Relaxed structures: GeSi6

In GeSi6, one Ge atom in 6 (site 2 of 2) was replaced by C or As. All runs used one cell of 42 atoms, in which the atoms and the lattice relaxed.

GeSi6 (Cm), relaxed in r2SCAN (VASP):
{"group": "Cm", "cell": {"a": 6.699, "b": 3.867, "c": 22.21, "beta": 95.77}, "sites": [["Ge", "2a", 0.0359, 0.5, 0.6085], ["Ge", "2a", 0.3208, 0.5, 0.463], ["Si", "2a", 0.071, 0, 0.2126], ["Si", "2a", 0.1065, 0, 0.3193], ["Si", "2a", 0.1432, 0.5, 0.9291], ["Si", "2a", 0.1787, 0.5, 0.0357], ["Si", "2a", 0.215, 0, 0.6458], ["Si", "2a", 0.2507, 0, 0.7521], ["Si", "2a", 0.2848, 0.5, 0.3542], ["Si", "2a", 0.3571, 0, 0.0709], ["Si", "2a", 0.3926, 0, 0.1775], ["Si", "2a", 0.4291, 0.5, 0.7873], ["Si", "2a", 0.4648, 0.5, 0.8939], ["Si", "2a", 0.4998, 0, 0.5001]]}

GeSi6 (started in Cm), relaxed in PBE (VASP) (doubtful: it relaxed to a cell whose proportions differ from the given one's by over 8%):
{"group": "R3m", "cell": {"a": 3.892, "c": 66.717}, "sites": [["Ge", "3a", 0, 0, 0.1791], ["Ge", "3a", 0, 0, 0.4637], ["Si", "3a", 0, 0, 0.0353], ["Si", "3a", 0, 0, 0.0708], ["Si", "3a", 0, 0, 0.2154], ["Si", "3a", 0, 0, 0.3214], ["Si", "3a", 0, 0, 0.3569], ["Si", "3a", 0, 0, 0.5], ["Si", "3a", 0, 0, 0.6076], ["Si", "3a", 0, 0, 0.6431], ["Si", "3a", 0, 0, 0.7491], ["Si", "3a", 0, 0, 0.7846], ["Si", "3a", 0, 0, 0.8937], ["Si", "3a", 0, 0, 0.9292]]}

C substituting for Ge (site 2 of 2) in GeSi6 (Cm), 1 in 6, relaxed in r2SCAN (VASP):
42
Lattice="5.7399 -3.3139 -0.0001 -5.7397 -3.3136 0.0001 1.9136 -1.1048 -21.8674" pbc="T T T"
Si 0 -6.624 -21.072
Si 1.911 -3.316 -21.072
Si -1.91 -3.316 -21.045
Si 1.907 -5.519 -20.27
Si 0.009 -2.202 -20.27
Si 3.825 -2.221 -20.27
Si 1.897 -5.514 -17.916
Si 0.018 -2.198 -17.916
Si 3.826 -2.23 -17.916
Si 3.827 -4.455 -17.123
Si -3.794 -4.4 -17.123
Si -0.031 -4.401 -17.125
Si 3.827 -4.474 -14.766
Si -3.778 -4.391 -14.766
Si -0.048 -4.391 -14.768
Si 1.913 -3.314 -14.106
Si 5.74 -3.314 -14.106
Si -1.913 -3.314 -13.738
C -1.913 -3.314 -11.738
Ge 1.913 -3.314 -11.747
Ge 5.74 -3.314 -11.747
Si 2.19 -5.683 -11.074
Si -1.913 -5.204 -11.075
Si -0.276 -2.369 -11.075
Ge -1.914 -5.469 -8.683
Ge 1.96 -5.55 -8.682
Ge -0.047 -2.236 -8.683
Si 0.025 -4.433 -7.837
Si 3.827 -4.388 -7.837
Si 1.887 -1.12 -7.837
Si 0.016 -4.428 -5.489
Si 3.828 -4.398 -5.489
Si 1.896 -1.116 -5.489
Si 0.002 -6.627 -4.68
Si -1.915 -3.313 -4.731
Si 1.913 -3.316 -4.68
Si -1.915 -3.312 -2.364
Si 0.003 -6.626 -2.331
Si 1.913 -3.317 -2.331
Si -1.913 -5.518 -1.555
Si -0.004 -2.212 -1.555
Si 1.918 -5.526 -1.538

C substituting for Ge (site 2 of 2) in GeSi6 (Cm), 1 in 6, relaxed in PBE (VASP) (doubtful: it relaxed to a cell whose proportions differ from the given one's by over 8%):
42
Lattice="5.7753 -3.3344 -0.0002 -5.7752 -3.3342 0.0001 1.9256 -1.1117 -21.9974" pbc="T T T"
Si 0 -6.665 -21.197
Si -1.921 -3.336 -21.169
Si 1.922 -3.336 -21.197
Si 1.918 -5.553 -20.392
Si 0.01 -2.215 -20.392
Si 3.849 -2.235 -20.392
Si 1.908 -5.547 -18.025
Si 0.019 -2.211 -18.025
Si 3.85 -2.245 -18.025
Si 3.851 -4.484 -17.229
Si -3.817 -4.427 -17.229
Si -0.032 -4.427 -17.232
Si 3.851 -4.503 -14.86
Si -3.8 -4.417 -14.86
Si -0.049 -4.417 -14.861
Si 1.925 -3.335 -14.2
Si 5.776 -3.334 -14.2
Si -1.925 -3.334 -13.823
C -1.925 -3.334 -11.814
Ge 1.925 -3.334 -11.822
Ge 5.775 -3.334 -11.822
Si 2.211 -5.722 -11.144
Si -1.925 -5.227 -11.145
Si -0.286 -2.388 -11.145
Ge 1.975 -5.586 -8.731
Ge -1.925 -5.5 -8.732
Ge -0.049 -2.251 -8.732
Si 0.027 -4.461 -7.874
Si 3.851 -4.413 -7.874
Si 1.897 -1.128 -7.874
Si 0.017 -4.456 -5.514
Si 3.851 -4.424 -5.514
Si 1.907 -1.123 -5.514
Si -1.926 -3.333 -4.755
Si 0.002 -6.668 -4.701
Si 1.925 -3.336 -4.701
Si -1.927 -3.333 -2.376
Si 0.003 -6.667 -2.34
Si 1.925 -3.337 -2.34
Si -1.925 -5.552 -1.563
Si -0.005 -2.226 -1.563
Si 1.93 -5.56 -1.544

As substituting for Ge (site 2 of 2) in GeSi6 (Cm), 1 in 6, relaxed in r2SCAN (VASP):
42
Lattice="5.8023 -3.35 0.0032 -5.7981 -3.3427 -0.0016 1.9251 -1.1115 -22.0698" pbc="T T T"
Si -1.94 -3.34 -21.274
Si 1.926 -3.342 -21.275
Si 5.793 -3.345 -21.273
Si 1.927 -5.573 -20.501
Si -0.006 -2.226 -20.502
Si 3.86 -2.23 -20.501
Si 1.926 -5.572 -18.144
Si -0.008 -2.224 -18.148
Si 3.858 -2.229 -18.147
Si -3.868 -4.451 -17.383
Si -0.012 -4.453 -17.381
Si 3.861 -4.464 -17.38
Si 0.002 -4.461 -15.025
Si 3.86 -4.45 -15.027
Si 1.917 -1.115 -15.029
Si -1.942 -3.339 -14.312
Si 1.929 -3.342 -14.276
Si 5.794 -3.347 -14.275
Ge 5.794 -3.352 -11.889
As -1.936 -3.342 -11.862
Ge 1.934 -3.339 -11.89
Si 1.906 -5.561 -11.021
Si 3.868 -2.257 -11.013
Si 0.022 -2.219 -11.015
Ge -1.932 -5.565 -8.63
Ge 1.944 -5.583 -8.632
Ge -0.01 -2.235 -8.63
Si 0.006 -4.464 -7.812
Si 3.868 -4.46 -7.808
Si 1.93 -1.118 -7.81
Si 0.005 -4.463 -5.46
Si 3.869 -4.462 -5.46
Si 1.932 -1.118 -5.461
Si 5.803 -3.351 -4.684
Si -1.931 -3.345 -4.693
Si 1.937 -3.348 -4.685
Si -1.931 -3.345 -2.334
Si 1.935 -3.347 -2.332
Si 5.802 -3.35 -2.33
Si 1.937 -5.578 -1.558
Si 0.002 -2.232 -1.559
Si 3.869 -2.233 -1.558

As substituting for Ge (site 2 of 2) in GeSi6 (Cm), 1 in 6, relaxed in PBE (VASP) (doubtful: it relaxed to a cell whose proportions differ from the given one's by over 8%):
42
Lattice="5.8407 -3.3721 0.0026 -5.8363 -3.3644 -0.0013 1.9395 -1.1198 -22.2135" pbc="T T T"
Si -1.952 -3.362 -21.413
Si 1.94 -3.365 -21.414
Si 5.832 -3.367 -21.413
Si 1.941 -5.61 -20.64
Si -0.005 -2.241 -20.64
Si 3.887 -2.245 -20.639
Si 1.94 -5.609 -18.27
Si -0.007 -2.24 -18.274
Si 3.885 -2.244 -18.272
Si -3.892 -4.481 -17.507
Si -0.011 -4.483 -17.505
Si 3.888 -4.495 -17.505
Si 0.004 -4.492 -15.137
Si 3.887 -4.48 -15.14
Si 1.931 -1.124 -15.141
Si -1.953 -3.362 -14.423
Si 1.943 -3.365 -14.384
Si 5.834 -3.37 -14.383
Ge 1.949 -3.362 -11.976
Ge 5.835 -3.376 -11.975
As -1.948 -3.365 -11.946
Si 1.92 -5.598 -11.09
Si 3.896 -2.273 -11.082
Si 0.025 -2.235 -11.083
Ge -1.944 -5.602 -8.675
Ge 1.958 -5.62 -8.678
Ge -0.008 -2.25 -8.675
Si 0.007 -4.494 -7.847
Si 3.895 -4.49 -7.844
Si 1.944 -1.126 -7.845
Si 0.005 -4.492 -5.482
Si 3.895 -4.491 -5.482
Si 1.945 -1.125 -5.483
Si -1.943 -3.367 -4.713
Si 1.949 -3.37 -4.707
Si 5.842 -3.373 -4.706
Si -1.944 -3.367 -2.342
Si 1.947 -3.369 -2.34
Si 5.84 -3.371 -2.339
Si 1.949 -5.615 -1.567
Si 0.002 -2.246 -1.567
Si 3.894 -2.248 -1.566
